Crystal record: AuYO2 (P3m1)

This crystal was modelled from AuBiO2 (P3m1; itself made from BeO by substitution) by replacing Bi by Y.

The geometry is from PBEsol (VASP, 520 eV cutoff) under symmetry constraints.

Computing times, on virtual CPUs of a shared server
Method | k-points | One run
PBEsol (VASP) | 11×11×8 | 92 s on 1 CPU
LAK (VASP) | 11×11×8 | 5.2 min on 1 CPU
One run is the wall time to compute the 4-atom cell from scratch, at fixed geometry with those k-points, plus any analysis of its bands, orbitals and charges, which differs between methods.

A machine-learned potential finds that this structure, once disturbed, distorts and gains at least 215 meV per atom. The density of states is a broadened average over interpolated bands, and can be 20% or more from the value at the Fermi level itself. The Fermi velocity is from interpolated bands, which at times puts it 10 to 20% too low.

The crystal is trigonal, P3m1 (No. 156), with a = 3.991 Å, c = 4.624 Å. Its sites are O 1b (1/3, 2/3, 0.456), 1c (2/3, 1/3, 0.921); Au 1b (1/3, 2/3, 0.961); Y 1c (2/3, 1/3, 0.417).

Property | PBEsol
Formation energy (eV/atom) | −1.710
Volume per atom (Å³) | 15.95
Density of states at E_F (states/eV per atom) | 0.26
Mean Fermi velocity (10⁵ m/s) | 4.0

It has no band gap in PBEsol, and the states at the Fermi level are mainly Au d and O p.

The machine-learned potential MACE-MPA-0 relaxes the crystal into a higher symmetry, or very nearly so.